Relaxed structures: SeO2

In SeO2, one O atom in 16 (1-fold site) was replaced by N, P or Cl. All runs used one cell of 24 atoms, in which the atoms and the lattice relaxed.

N substituting for O (1-fold site) in SeO2 (P212121), 1 in 16, spin-polarized, relaxed in HSE06+D3 (VASP):
24
Lattice="4.3192 5.0959 -0.0797 4.3276 -5.1027 -0.0164 4.4113 0.0443 -8.1692" pbc="T T T"
O 9.738 3.307 -8.085
O 9.808 -1.86 -7.812
Se 8.134 3.116 -7.471
Se 8.205 -2.454 -7.246
N 5.081 1.19 -6.493
O 9.523 1.064 -6.391
O 8.149 3.888 -6.011
O 7.919 -1.626 -5.882
Se 9.297 0.4 -4.937
Se 4.947 0.459 -4.87
O 7.633 0.823 -4.537
O 3.317 0.767 -4.307
O 5.494 1.984 -4.049
O 5.475 -3.308 -3.729
Se 7.153 2.231 -3.374
Se 7.125 -2.87 -3.281
O 5.859 4.022 -2.442
O 5.588 -1.135 -2.234
O 7.169 1.447 -1.976
O 3.023 1.592 -1.801
Se 1.698 -0.412 -0.871
Se 5.676 -0.481 -0.757
O 7.43 -0.69 -0.351
O 3.246 -0.804 -0.342

N substituting for O (1-fold site) in SeO2 (P212121), 1 in 16, spin-polarized, relaxed in rVV10 (our DFT code):
24
Lattice="4.3163 5.0648 -0.0737 4.3599 -5.1024 -0.0277 4.4318 0.0145 -8.1343" pbc="T T T"
O 9.764 3.208 -8.021
O 9.826 -1.954 -7.82
Se 8.115 2.985 -7.427
Se 8.174 -2.551 -7.206
N 5.082 1.042 -6.535
O 9.606 0.95 -6.464
O 8.104 3.7 -5.884
O 7.918 -1.712 -5.791
Se 9.377 0.293 -4.959
Se 5.013 0.348 -4.848
O 7.674 0.728 -4.542
O 3.344 0.661 -4.228
O 5.524 1.974 -4.026
O 5.53 -3.258 -3.747
Se 7.225 -2.836 -3.27
Se 7.237 2.26 -3.343
O 5.823 4.048 -2.502
O 5.583 -1.037 -2.32
O 7.279 1.497 -1.889
O 3.038 1.661 -1.707
Se 1.655 -0.326 -0.897
Se 5.659 -0.425 -0.778
O 3.231 -0.704 -0.33
O 7.468 -0.662 -0.339

N substituting for O (1-fold site) in SeO2 (P212121), 1 in 16, spin-polarized, relaxed in r2SCAN+D3(BJ) (our DFT code):
24
Lattice="4.298 4.9527 -0.0875 4.3065 -4.9597 -0.0356 4.4151 0.034 -8.1787" pbc="T T T"
O 9.683 3.174 -8.094
O 9.738 -1.845 -7.859
Se 8.069 2.96 -7.493
Se 8.131 -2.445 -7.265
N 5.083 1.072 -6.513
O 9.57 0.99 -6.44
O 8.066 3.692 -6.005
O 7.857 -1.614 -5.895
Se 9.329 0.343 -4.974
Se 4.986 0.379 -4.87
O 7.656 0.783 -4.588
O 3.355 0.687 -4.267
O 5.518 1.94 -4.075
O 5.509 -3.171 -3.77
Se 7.194 2.216 -3.406
Se 7.167 -2.749 -3.307
O 5.767 3.942 -2.461
O 5.501 -1.03 -2.264
O 7.242 1.439 -2.002
O 3.052 1.602 -1.784
Se 1.621 -0.346 -0.877
Se 5.595 -0.411 -0.769
O 7.364 -0.645 -0.363
O 3.173 -0.724 -0.335

N substituting for O (1-fold site) in SeO2 (P212121), 1 in 16, spin-polarized, relaxed in r2SCAN+rVV10 (our DFT code):
24
Lattice="4.2768 4.904 -0.0872 4.285 -4.9107 -0.0346 4.3923 0.0342 -8.1578" pbc="T T T"
O 9.639 3.137 -8.074
O 9.687 -1.827 -7.842
Se 8.024 2.915 -7.475
Se 8.079 -2.429 -7.248
N 5.062 1.045 -6.502
O 9.529 0.977 -6.431
O 8.02 3.645 -5.982
O 7.806 -1.6 -5.874
Se 9.287 0.328 -4.963
Se 4.967 0.35 -4.857
O 7.616 0.77 -4.575
O 3.337 0.666 -4.25
O 5.488 1.923 -4.063
O 5.483 -3.129 -3.766
Se 7.16 2.211 -3.392
Se 7.141 -2.711 -3.298
O 5.735 3.909 -2.459
O 5.468 -1.008 -2.267
O 7.217 1.432 -1.986
O 3.04 1.589 -1.772
Se 1.605 -0.325 -0.874
Se 5.563 -0.387 -0.769
O 7.333 -0.632 -0.361
O 3.158 -0.702 -0.326

P substituting for O (1-fold site) in SeO2 (P212121), 1 in 16, spin-polarized, relaxed in HSE06+D3 (VASP):
24
Lattice="4.2557 5.2637 -0.0749 4.377 -5.3651 0.0611 4.3272 0.0493 -8.4472" pbc="T T T"
O 9.716 -1.938 -7.992
Se 8.035 3.259 -7.798
Se 8.171 -2.631 -7.318
P 5.486 1.172 -6.795
O 9.219 1.037 -6.564
O 8.205 4.07 -6.396
O 7.868 -1.772 -5.961
Se 9.037 0.382 -5.097
Se 4.952 0.464 -4.687
O 7.444 0.773 -4.592
O 3.247 0.857 -4.55
O 5.409 -3.449 -3.933
O 5.348 1.94 -3.774
Se 7.013 -3.111 -3.374
Se 7.042 2.403 -3.245
O 6.017 3.978 -2.591
O 5.536 -1.231 -2.168
O 2.763 1.546 -1.988
O 7.249 1.582 -1.892
Se 1.729 -0.533 -0.988
Se 5.666 -0.588 -0.693
O 3.223 -0.708 -0.351
O 7.429 -0.83 -0.347
O 5.269 3.284 -0.128

P substituting for O (1-fold site) in SeO2 (P212121), 1 in 16, spin-polarized, relaxed in rVV10 (our DFT code):
24
Lattice="4.2891 5.2569 -0.1232 4.4223 -5.3685 0.0585 4.4182 0.0856 -8.2447" pbc="T T T"
O 9.795 3.524 -8.084
O 9.873 -1.899 -7.868
Se 8.158 3.241 -7.571
Se 8.237 -2.571 -7.234
P 5.611 1.241 -6.69
O 9.39 1.009 -6.544
O 8.075 3.836 -5.972
O 7.944 -1.706 -5.821
Se 9.27 0.318 -5.045
Se 4.879 0.216 -4.715
O 7.58 0.651 -4.486
O 3.199 0.804 -4.504
O 5.486 -3.393 -3.778
O 5.395 1.8 -3.735
Se 7.17 -2.988 -3.302
Se 7.134 2.214 -3.301
O 5.791 4.123 -2.67
O 5.774 -1.151 -2.284
O 2.935 1.712 -1.851
O 7.326 1.541 -1.812
Se 1.751 -0.343 -1.075
Se 5.786 -0.48 -0.762
O 3.31 -0.71 -0.567
O 7.554 -0.677 -0.224

P substituting for O (1-fold site) in SeO2 (P212121), 1 in 16, spin-polarized, relaxed in r2SCAN+D3(BJ) (our DFT code):
24
Lattice="4.2791 5.1255 -0.1221 4.3383 -5.174 0.0616 4.3664 0.1124 -8.3803" pbc="T T T"
O 9.647 3.384 -8.418
O 9.71 -1.761 -7.983
Se 8.046 3.202 -7.772
Se 8.142 -2.461 -7.332
P 5.572 1.206 -6.747
O 9.305 1.055 -6.547
O 8.08 3.883 -6.274
O 7.817 -1.597 -5.974
Se 9.179 0.385 -5.081
Se 4.921 0.341 -4.73
O 7.542 0.723 -4.524
O 3.246 0.825 -4.536
O 5.433 -3.265 -3.859
O 5.392 1.809 -3.764
Se 7.068 -2.868 -3.356
Se 7.114 2.265 -3.339
O 5.845 3.989 -2.628
O 5.554 -1.089 -2.225
O 2.905 1.643 -1.954
O 7.336 1.561 -1.917
Se 1.671 -0.402 -1.015
Se 5.633 -0.441 -0.739
O 3.197 -0.657 -0.442
O 7.394 -0.662 -0.318

P substituting for O (1-fold site) in SeO2 (P212121), 1 in 16, spin-polarized, relaxed in r2SCAN+rVV10 (our DFT code):
24
Lattice="4.2561 5.0446 -0.1167 4.3155 -5.0924 0.0547 4.3447 0.1012 -8.4009" pbc="T T T"
O 9.64 -1.757 -8.002
Se 7.99 3.124 -7.808
Se 8.075 -2.462 -7.341
P 5.549 1.158 -6.75
O 9.27 1.023 -6.572
O 8.056 3.829 -6.322
O 7.745 -1.587 -5.987
Se 9.129 0.353 -5.103
Se 4.935 0.319 -4.712
O 7.505 0.711 -4.543
O 3.249 0.779 -4.516
O 5.416 -3.208 -3.892
O 5.375 1.791 -3.75
Se 7.044 -2.824 -3.369
Se 7.096 2.283 -3.333
O 5.855 3.939 -2.636
O 5.47 -1.062 -2.226
O 2.882 1.615 -1.949
O 7.341 1.561 -1.922
Se 1.654 -0.384 -1.01
Se 5.565 -0.419 -0.737
O 3.172 -0.626 -0.403
O 7.337 -0.656 -0.346
O 5.241 3.179 -0.096

Cl substituting for O (1-fold site) in SeO2 (P212121), 1 in 16, spin-polarized, relaxed in HSE06+D3 (VASP):
24
Lattice="3.9728 5.4089 -0.0374 4.7432 -6.0508 -0.4019 4.7574 -0.5872 -8.4443" pbc="T T T"
O 10.092 -2.735 -8.353
O 9.773 2.787 -8.373
Se 8.381 -2.959 -7.886
Se 8.126 2.463 -7.773
Cl 5.44 0.537 -6.862
O 9.592 0.468 -6.837
O 8.335 -2.358 -6.395
O 8.113 3.084 -6.291
Se 9.623 -0.15 -5.348
Se 5.112 -0.345 -4.83
O 7.942 0.085 -4.727
O 3.558 -0.068 -4.566
O 6.107 -4.09 -4.325
O 5.749 1.144 -4.01
Se 7.469 1.491 -3.675
Se 7.696 -3.631 -3.629
O 5.571 -1.519 -2.503
O 5.363 4.049 -2.499
O 7.64 0.914 -2.177
O 2.958 1.62 -1.803
Se 5.975 -0.9 -1.069
Se 1.502 -0.657 -1.023
O 7.599 -1.559 -0.781
O 3.193 -0.961 -0.505

Cl substituting for O (1-fold site) in SeO2 (P212121), 1 in 16, spin-polarized, relaxed in rVV10 (our DFT code):
24
Lattice="4.0463 5.3142 -0.0414 4.663 -5.818 -0.2721 4.6426 -0.4177 -8.2656" pbc="T T T"
O 9.744 2.831 -8.253
O 10.001 -2.44 -8.025
Se 8.216 -2.742 -7.633
Se 8.066 2.508 -7.593
O 9.568 0.533 -6.754
Cl 5.426 0.674 -6.752
O 8.113 -2.147 -6.093
O 8.086 3.115 -6.062
Se 9.563 -0.072 -5.212
Se 5.093 -0.271 -4.62
O 7.854 0.203 -4.555
O 3.492 -0.039 -4.36
O 5.969 -3.791 -4.176
O 5.653 1.321 -3.777
Se 7.431 1.731 -3.492
Se 7.589 -3.372 -3.449
O 5.457 4.046 -2.604
O 5.544 -1.413 -2.448
O 7.639 1.184 -1.943
O 2.897 1.619 -1.709
Se 1.475 -0.549 -1.081
Se 5.92 -0.71 -0.979
O 7.603 -1.307 -0.662
O 3.208 -0.837 -0.485

Cl substituting for O (1-fold site) in SeO2 (P212121), 1 in 16, spin-polarized, relaxed in r2SCAN+D3(BJ) (our DFT code):
24
Lattice="4.0129 5.2151 -0.0377 4.6624 -5.7387 -0.2943 4.6382 -0.4422 -8.3605" pbc="T T T"
O 9.654 2.785 -8.331
O 9.923 -2.425 -8.146
Se 8.183 -2.717 -7.759
Se 8.003 2.461 -7.709
O 9.573 0.518 -6.76
Cl 5.39 0.625 -6.742
O 8.074 -2.139 -6.256
O 8.01 3.043 -6.208
Se 9.565 -0.069 -5.254
Se 5.098 -0.304 -4.678
O 7.877 0.188 -4.642
O 3.537 -0.074 -4.393
O 6 -3.766 -4.239
O 5.689 1.211 -3.845
Se 7.424 1.621 -3.573
Se 7.593 -3.319 -3.533
O 5.419 3.938 -2.53
O 5.506 -1.426 -2.409
O 7.65 1.055 -2.074
O 2.936 1.609 -1.811
Se 1.456 -0.56 -1.051
Se 5.879 -0.735 -0.986
O 7.527 -1.328 -0.659
O 3.145 -0.827 -0.465

Cl substituting for O (1-fold site) in SeO2 (P212121), 1 in 16, spin-polarized, relaxed in r2SCAN+rVV10 (our DFT code):
24
Lattice="4.007 5.1607 -0.0399 4.6306 -5.6594 -0.2748 4.6033 -0.4122 -8.3218" pbc="T T T"
O 9.61 2.779 -8.299
O 9.864 -2.363 -8.093
Se 8.121 -2.665 -7.717
Se 7.961 2.446 -7.675
O 9.534 0.536 -6.734
Cl 5.363 0.637 -6.701
O 8.003 -2.085 -6.214
O 7.966 3.028 -6.172
Se 9.522 -0.056 -5.226
Se 5.077 -0.3 -4.636
O 7.835 0.206 -4.612
O 3.513 -0.071 -4.349
O 5.958 -3.697 -4.208
O 5.657 1.225 -3.808
Se 7.554 -3.245 -3.51
Se 7.39 1.643 -3.543
O 5.401 3.909 -2.535
O 5.474 -1.394 -2.392
O 7.622 1.074 -2.044
O 2.934 1.598 -1.809
Se 1.441 -0.531 -1.052
Se 5.845 -0.696 -0.968
O 7.492 -1.286 -0.641
O 3.131 -0.801 -0.463
